Relaxed structures: HfTa5C6

In HfTa5C6, one Ta atom in 15 (site 3 of 3) was replaced by Ti, Mn or Sn. All runs used one cell of 36 atoms, in which the atoms and the lattice relaxed.

HfTa5C6 (C2/m), relaxed in HISS:
{"group": "C2/m", "cell": {"a": 5.469, "b": 9.465, "c": 5.461, "beta": 109.47}, "sites": [["C", "4i", 0.2469, 0.5, 0.2509], ["C", "8j", 0.2469, 0.3317, 0.746], ["Hf", "2a", 0, 0, 0], ["Ta", "2d", 0, 0.5, 0.5], ["Ta", "4g", 0, 0.3337, 0], ["Ta", "4h", 0, 0.1653, 0.5]]}

HfTa5C6 (C2/m), relaxed in HSE06:
{"group": "C2/m", "cell": {"a": 5.486, "b": 9.491, "c": 5.479, "beta": 109.48}, "sites": [["C", "4i", 0.2469, 0.5, 0.2509], ["C", "8j", 0.247, 0.3317, 0.7461], ["Hf", "2a", 0, 0, 0], ["Ta", "2d", 0, 0.5, 0.5], ["Ta", "4g", 0, 0.3336, 0], ["Ta", "4h", 0, 0.1654, 0.5]]}

Ti substituting for Ta (site 3 of 3) in HfTa5C6 (C2/m), 1 in 15, relaxed in r2SCAN:
36
Lattice="-0.9101 -4.7504 -5.1732 -0.9101 4.7504 -5.1732 7.3307 0 -5.1701" pbc="T T T"
Ta 4.605 -1.581 -12.934
Ta 4.597 1.573 -12.935
C 5.525 0.002 -11.64
Ta 0.929 -1.593 -10.323
Hf 3.674 -0.002 -10.344
C 1.842 -3.15 -9.023
C -0.891 -1.608 -9.028
C 4.598 -1.601 -9.032
C 1.822 0.002 -9.048
C -0.897 1.599 -9.033
C 4.595 1.6 -9.032
C 1.849 3.151 -9.032
Ta 2.745 -4.738 -7.757
Ta 2.743 -1.581 -7.755
Ta 0.008 -0.022 -7.759
Ta 5.512 0.012 -7.758
Ta 2.75 1.573 -7.754
C 0.937 -4.744 -6.478
C 3.663 -3.15 -6.483
C 0.908 -1.608 -6.49
C 6.408 -1.6 -6.483
C 3.685 0.001 -6.467
C 0.913 1.599 -6.486
C 6.416 1.6 -6.492
C 3.659 3.15 -6.483
Ta 1.822 -3.17 -5.187
Ta -0.912 -1.593 -5.196
Ta 4.584 -1.578 -5.171
Hf 1.834 0.007 -5.157
Ta -0.895 1.58 -5.158
Ta 4.584 1.584 -5.171
C -0.011 0.006 -3.867
C 5.482 0.001 -3.875
Ta 0.918 -1.557 -2.586
Ti 0.918 1.576 -2.586
Hf 0.003 0.007 -0.015

Ti substituting for Ta (site 3 of 3) in HfTa5C6 (C2/m), 1 in 15, relaxed in PBEsol:
36
Lattice="-0.9044 -4.7244 -5.1447 -0.9044 4.7244 -5.1447 7.2924 0 -5.143" pbc="T T T"
Ta 4.582 -1.571 -12.863
Ta 4.573 1.565 -12.863
C 5.498 0.001 -11.578
Ta 0.923 -1.583 -10.271
Hf 3.656 -0.001 -10.288
C 1.83 -3.133 -8.975
C -0.883 -1.602 -8.977
C 4.575 -1.592 -8.984
C 1.814 0.001 -8.999
C -0.89 1.59 -8.984
C 4.573 1.591 -8.984
C 1.841 3.134 -8.985
Ta 2.733 -4.715 -7.716
Ta 2.73 -1.571 -7.713
Ta 0.01 -0.017 -7.717
Ta 5.483 0.01 -7.716
Ta 2.738 1.565 -7.713
C 0.902 -1.602 -6.457
C 6.386 1.592 -6.457
C 0.932 -4.715 -6.446
C 3.643 -3.133 -6.448
C 6.375 -1.591 -6.447
C 3.667 0.001 -6.433
C 0.909 1.59 -6.449
C 3.641 3.133 -6.448
Ta 1.816 -3.152 -5.158
Ta -0.904 -1.583 -5.163
Ta 4.56 -1.57 -5.144
Hf 1.824 0.006 -5.132
Ta -0.892 1.572 -5.131
Ta 4.56 1.575 -5.144
C 5.454 0.001 -3.854
C -0.008 0.009 -3.843
Ta 0.914 -1.55 -2.572
Ti 0.914 1.567 -2.572
Hf 0.004 0.006 -0.012

Ti substituting for Ta (site 3 of 3) in HfTa5C6 (C2/m), 1 in 15, relaxed in HISS:
36
Lattice="-0.906 -4.7234 -5.143 -0.906 4.7234 -5.143 7.2876 0 -5.1381" pbc="T T T"
Ta 4.574 -1.569 -12.855
Ta 4.567 1.562 -12.857
C 5.492 0.002 -11.571
Ta 0.922 -1.584 -10.265
Hf 3.65 -0.002 -10.283
C 1.824 -3.131 -8.965
C -0.885 -1.604 -8.971
C 4.57 -1.593 -8.977
C 1.809 0.002 -8.995
C -0.893 1.591 -8.978
C 4.567 1.592 -8.977
C 1.837 3.132 -8.978
Ta 2.729 -4.712 -7.712
Ta 2.727 -1.569 -7.711
Ta 0.007 -0.019 -7.714
Ta 5.478 0.011 -7.71
Ta 2.733 1.562 -7.708
C 0.898 -1.604 -6.457
C 6.383 1.592 -6.457
C 0.929 -4.712 -6.444
C 3.64 -3.131 -6.446
C 6.37 -1.591 -6.444
C 3.663 0.001 -6.427
C 0.907 1.591 -6.449
C 3.636 3.131 -6.446
Ta 1.812 -3.153 -5.155
Ta -0.909 -1.584 -5.163
Ta 4.556 -1.569 -5.14
Hf 1.822 0.007 -5.128
Ta -0.893 1.57 -5.13
Ta 4.556 1.575 -5.14
C 5.449 0.001 -3.852
C -0.009 0.011 -3.84
Ta 0.913 -1.548 -2.571
Ti 0.913 1.566 -2.571
Hf 0.003 0.007 -0.013

Ti substituting for Ta (site 3 of 3) in HfTa5C6 (C2/m), 1 in 15, relaxed in HSE06:
36
Lattice="-0.9084 -4.7377 -5.1588 -0.9084 4.7377 -5.1588 7.3102 0 -5.1545" pbc="T T T"
Ta 4.589 -1.574 -12.895
Ta 4.582 1.567 -12.897
C 5.509 0.002 -11.607
Ta 0.926 -1.589 -10.297
Hf 3.662 -0.001 -10.315
C 1.831 -3.141 -8.994
C -0.887 -1.608 -8.999
C 4.585 -1.597 -9.005
C 1.815 0.002 -9.023
C -0.895 1.595 -9.006
C 4.581 1.597 -9.005
C 1.843 3.142 -9.006
Ta 2.738 -4.727 -7.736
Ta 2.736 -1.574 -7.735
Ta 0.007 -0.02 -7.737
Ta 5.495 0.011 -7.735
Ta 2.742 1.567 -7.733
C 0.932 -4.727 -6.464
C 3.652 -3.141 -6.466
C 0.902 -1.608 -6.476
C 6.39 -1.596 -6.464
C 0.91 1.595 -6.469
C 6.402 1.597 -6.477
C 3.648 3.141 -6.466
C 3.675 0.001 -6.448
Ta 1.818 -3.162 -5.171
Ta -0.911 -1.589 -5.178
Ta 4.571 -1.574 -5.156
Ta 4.571 1.58 -5.156
Hf 1.828 0.007 -5.144
Ta -0.895 1.575 -5.145
C -0.009 0.011 -3.852
C 5.467 0.001 -3.864
Ta 0.916 -1.553 -2.579
Ti 0.916 1.571 -2.579
Hf 0.003 0.007 -0.013

Mn substituting for Ta (site 3 of 3) in HfTa5C6 (C2/m), 1 in 15, spin-polarized, relaxed in r2SCAN:
36
Lattice="-0.9057 -4.7483 -5.1646 -0.9057 4.7483 -5.1646 7.3481 0 -5.1708" pbc="T T T"
Ta 4.61 -1.577 -12.913
Ta 4.629 1.572 -12.922
C 5.549 0 -11.628
Ta 6.423 -1.611 -10.368
Ta 3.691 -3.164 -10.333
Ta 0.96 -1.611 -10.299
Hf 3.691 0.002 -10.333
C 1.869 -3.144 -9.016
C -0.879 -1.613 -9.005
C 4.619 -1.603 -9.033
C 1.834 0 -9.038
C 4.609 1.601 -9.024
C 1.861 3.15 -9.022
Ta 2.773 -1.577 -7.753
Ta 5.52 0.006 -7.759
Ta 2.768 -4.742 -7.743
Ta 0.017 -0.017 -7.748
Ta 2.753 1.572 -7.745
C 0.951 -4.735 -6.481
C 3.678 -3.147 -6.478
C 0.913 -1.613 -6.491
C 6.427 -1.598 -6.48
C 3.694 0.004 -6.454
C 0.924 1.598 -6.468
C 6.419 1.605 -6.487
C 3.669 3.145 -6.47
Ta 1.827 -3.167 -5.183
Ta 4.597 -1.578 -5.169
Hf 1.843 0.019 -5.134
Ta -0.887 1.581 -5.149
C 0.016 -3.15 -3.863
C -0.011 0.014 -3.85
C 5.5 0.004 -3.883
Ta 0.923 -1.565 -2.583
Mn 0.923 1.578 -2.583
Hf 0.003 0.019 -0.033

Mn substituting for Ta (site 3 of 3) in HfTa5C6 (C2/m), 1 in 15, spin-polarized, relaxed in PBEsol:
36
Lattice="-0.903 -4.7167 -5.1312 -0.903 4.7167 -5.1312 7.2912 0 -5.1313" pbc="T T T"
Ta 4.574 -1.565 -12.826
Ta 4.581 1.562 -12.832
C 5.503 -3.124 -11.582
C 5.501 0 -11.547
Ta 6.38 -1.593 -10.289
Hf 3.657 -0.001 -10.262
Ta 0.934 -1.593 -10.236
C 4.58 -1.59 -8.968
C 1.812 0 -8.978
C -0.886 1.588 -8.967
C 4.572 1.59 -8.961
C 1.839 3.13 -8.964
C 1.811 -3.124 -8.943
C -0.87 -1.62 -8.932
Ta 2.737 -4.712 -7.691
Ta 2.739 -1.565 -7.699
Ta 0.011 -0.014 -7.697
Ta 5.479 0.005 -7.702
Ta 2.732 1.562 -7.693
C 0.892 -1.62 -6.462
C 0.929 -4.687 -6.45
C 3.645 -3.127 -6.433
C 6.378 -1.587 -6.43
C 3.663 0.001 -6.413
C 0.909 1.588 -6.427
C 3.637 3.127 -6.426
Ta 1.815 -3.149 -5.146
Ta 4.56 -1.567 -5.131
Hf 1.82 0.012 -5.108
Ta -0.89 1.568 -5.116
Ta 4.56 1.571 -5.131
C -0.003 0.03 -3.813
C 5.457 0.001 -3.849
Ta 0.914 -1.548 -2.566
Mn 0.914 1.573 -2.566
Hf 0.008 0.012 -0.023

Mn substituting for Ta (site 3 of 3) in HfTa5C6 (C2/m), 1 in 15, spin-polarized, relaxed in HISS:
36
Lattice="-0.9066 -4.7335 -5.1498 -0.9066 4.7335 -5.1498 7.312 0 -5.1484" pbc="T T T"
Ta 4.605 -1.573 -12.889
Ta 4.596 1.567 -12.883
C 0.067 -0.038 -11.571
C 5.512 0.003 -11.594
Ta 3.666 -3.154 -10.299
Hf 3.666 -0.005 -10.299
Ta 0.929 -1.601 -10.243
C 1.892 -3.133 -8.996
C -0.909 -1.567 -9.016
C 4.589 -1.602 -8.998
C 1.819 0.003 -9.004
C -0.892 1.596 -8.995
C 4.578 1.598 -8.995
C 1.849 3.137 -8.986
Ta 2.741 -4.721 -7.711
Ta 2.726 -1.573 -7.709
Ta 0.01 -0.029 -7.724
Ta 5.497 0.013 -7.736
Ta 2.736 1.567 -7.714
C 3.66 -3.136 -6.452
C 6.389 -1.596 -6.461
C 0.911 1.596 -6.454
C 6.347 1.6 -6.451
C 0.929 -1.567 -6.433
C 3.677 0.002 -6.437
C 3.65 3.132 -6.45
Ta 1.816 -3.157 -5.161
Ta -0.909 -1.601 -5.206
Ta 4.572 -1.572 -5.149
Hf 1.833 0.028 -5.103
Ta -0.89 1.576 -5.138
C -0.047 -0.038 -3.878
C 5.468 0.002 -3.861
Ta 0.916 -1.55 -2.575
Mn 0.916 1.565 -2.575
Hf 0 0.028 -0.046

Mn substituting for Ta (site 3 of 3) in HfTa5C6 (C2/m), 1 in 15, spin-polarized, relaxed in HSE06:
36
Lattice="-0.9085 -4.7454 -5.1618 -0.9085 4.7454 -5.1618 7.3321 0 -5.1612" pbc="T T T"
Ta 4.614 -1.576 -12.917
Ta 4.609 1.572 -12.913
C 0.063 -0.028 -11.605
C 5.528 0.002 -11.62
Ta 3.677 -3.161 -10.323
Ta 0.934 -1.607 -10.272
Hf 3.677 -0.004 -10.323
C 1.888 -3.141 -9.012
C -0.906 -1.578 -9.03
C 4.602 -1.606 -9.021
C 1.825 0.002 -9.026
C 4.592 1.601 -9.016
C 1.855 3.146 -9.009
Ta 5.51 0.009 -7.755
Ta 2.752 -4.737 -7.729
Ta 2.74 -1.576 -7.729
Ta 0.011 -0.024 -7.743
Ta 2.744 1.572 -7.733
C 3.67 -3.144 -6.469
C 0.928 -1.578 -6.456
C 6.407 -1.599 -6.476
C 3.686 0.004 -6.45
C 0.916 1.599 -6.466
C 6.374 1.604 -6.472
C 3.66 3.14 -6.464
Ta 1.822 -3.164 -5.174
Ta -0.913 -1.607 -5.213
Ta 4.585 -1.576 -5.161
Hf 1.837 0.026 -5.117
Ta -0.892 1.581 -5.149
C 0.014 -3.146 -3.857
C -0.041 -0.028 -3.88
C 5.484 0.004 -3.873
Ta 0.919 -1.557 -2.581
Mn 0.919 1.571 -2.581
Hf 0.001 0.026 -0.044

Sn substituting for Ta (site 3 of 3) in HfTa5C6 (C2/m), 1 in 15, relaxed in r2SCAN:
36
Lattice="-0.9181 -4.7784 -5.1894 -0.9181 4.7784 -5.1894 7.367 0 -5.1814" pbc="T T T"
Ta 4.566 -1.562 -12.961
Ta 4.617 1.579 -12.967
C 0.051 -0.022 -11.673
C 5.547 -0.008 -11.674
Hf 3.687 0.009 -10.374
Ta 6.42 1.601 -10.411
Ta 6.422 -1.593 -10.346
Ta 0.954 1.601 -10.337
C 1.888 -3.165 -9.054
C -0.919 -1.591 -9.079
C 4.61 -1.618 -9.074
C 1.828 -0.008 -9.073
C 4.616 1.611 -9.057
C 1.857 3.177 -9.054
Ta 2.808 -1.562 -7.786
Ta 5.491 -0.04 -7.792
Ta 0.004 0.056 -7.783
Ta 2.757 1.579 -7.78
Ta 0.004 3.131 -7.783
Ta 2.802 4.738 -7.766
C 3.676 -3.168 -6.5
C 0.926 -1.591 -6.486
C 6.436 -1.601 -6.503
C 3.7 0.008 -6.467
C 0.924 1.606 -6.478
C 6.404 1.614 -6.504
C 3.683 3.16 -6.484
Ta 4.605 -1.589 -5.184
Hf 1.845 0.01 -5.171
Ta 4.605 1.594 -5.184
Ta 1.871 3.185 -5.212
C 0.002 -3.172 -3.899
C -0.043 -0.022 -3.893
C 5.51 0.008 -3.902
Sn 0.922 1.592 -2.593
Hf -0.002 0.01 -0.015

Sn substituting for Ta (site 3 of 3) in HfTa5C6 (C2/m), 1 in 15, relaxed in PBEsol:
36
Lattice="-0.9126 -4.7529 -5.1612 -0.9126 4.7529 -5.1612 7.3308 0 -5.1546" pbc="T T T"
Ta 4.547 -1.553 -12.894
Ta 4.596 1.572 -12.9
C 0.054 -0.024 -11.608
C 5.52 -0.007 -11.614
Ta 6.393 1.591 -10.352
Ta 3.67 -3.167 -10.318
Ta 6.391 -1.587 -10.297
Hf 3.67 0.006 -10.318
Ta 0.948 1.591 -10.284
C 1.884 -3.148 -9.005
C -0.914 -1.58 -9.031
C 4.588 -1.609 -9.025
C 1.821 -0.007 -9.022
C 4.594 1.602 -9.01
C 1.85 3.159 -9.006
Ta 2.794 -1.553 -7.742
Ta 5.464 -0.036 -7.75
Ta 0.005 0.05 -7.741
Ta 2.745 1.572 -7.736
Ta 0.005 3.119 -7.741
Ta 2.79 4.717 -7.725
C 3.66 -3.15 -6.465
C 0.924 -1.58 -6.451
C 6.404 -1.594 -6.469
C 6.37 1.605 -6.47
C 3.682 0.008 -6.433
C 0.92 1.598 -6.443
C 3.665 3.143 -6.45
Ta 4.583 -1.58 -5.157
Ta 1.863 3.166 -5.178
Hf 1.839 0.01 -5.142
C 0.003 -3.155 -3.877
C -0.044 -0.024 -3.874
C 5.484 0.008 -3.88
Sn 0.918 1.579 -2.58
Hf -0.003 0.01 -0.017

Sn substituting for Ta (site 3 of 3) in HfTa5C6 (C2/m), 1 in 15, relaxed in HISS:
36
Lattice="-0.9131 -4.7501 -5.1583 -0.9131 4.7501 -5.1583 7.3207 0 -5.1492" pbc="T T T"
Ta 4.54 -1.551 -12.883
Ta 4.589 1.568 -12.887
C 0.047 -0.018 -11.605
C 5.512 -0.008 -11.602
Ta 6.383 -1.584 -10.289
Hf 3.663 0.009 -10.31
Ta 0.944 1.589 -10.277
Ta 6.382 1.589 -10.344
C 1.871 -3.145 -8.995
C -0.911 -1.586 -9.021
C 4.582 -1.609 -9.018
C 1.815 -0.008 -9.019
C 4.586 1.602 -8.999
C 1.844 3.158 -8.999
Ta 2.786 -1.551 -7.738
Ta 5.457 -0.037 -7.743
Ta 0.003 0.051 -7.736
Ta 2.737 1.568 -7.734
Ta 0.003 3.121 -7.736
Ta 2.782 4.713 -7.719
C 3.653 -3.148 -6.464
C 0.917 -1.586 -6.451
C 6.395 -1.593 -6.464
C 6.368 1.605 -6.467
C 3.678 0.007 -6.427
C 0.916 1.599 -6.442
C 3.657 3.141 -6.445
Ta 4.576 -1.582 -5.152
Ta 4.576 1.584 -5.152
Ta 1.856 3.167 -5.174
Hf 1.833 0.01 -5.14
C 0.002 -3.152 -3.872
C -0.041 -0.018 -3.867
C 5.474 0.007 -3.877
Sn 0.916 1.582 -2.578
Hf -0.002 0.01 -0.015

Sn substituting for Ta (site 3 of 3) in HfTa5C6 (C2/m), 1 in 15, relaxed in HSE06:
36
Lattice="-0.9159 -4.7662 -5.1745 -0.9159 4.7662 -5.1745 7.3458 0 -5.1658" pbc="T T T"
Ta 4.554 -1.557 -12.924
Ta 4.604 1.574 -12.929
C 0.049 -0.02 -11.64
C 5.531 -0.008 -11.64
Ta 6.403 1.596 -10.378
Ta 3.676 -3.176 -10.343
Ta 6.404 -1.59 -10.319
Hf 3.676 0.009 -10.343
Ta 0.949 1.596 -10.309
C -0.916 -1.589 -9.051
C 1.881 -3.156 -9.025
C 4.597 -1.615 -9.047
C 1.821 -0.008 -9.046
C 4.602 1.607 -9.029
C 1.851 3.168 -9.027
Ta 2.798 -1.557 -7.762
Ta 5.475 -0.039 -7.77
Ta 0.003 0.055 -7.76
Ta 2.748 1.574 -7.757
Ta 0.003 3.127 -7.76
Ta 2.793 4.727 -7.742
C 3.666 -3.159 -6.483
C 0.922 -1.589 -6.47
C 6.417 -1.598 -6.485
C 0.92 1.603 -6.46
C 6.387 1.61 -6.487
C 3.671 3.151 -6.465
C 3.691 0.008 -6.447
Ta 4.592 -1.587 -5.169
Hf 1.84 0.01 -5.155
Ta 1.863 3.177 -5.193
C 0.002 -3.163 -3.886
C -0.043 -0.02 -3.88
C 5.493 0.008 -3.89
Sn 0.919 1.587 -2.586
Hf -0.002 0.01 -0.016
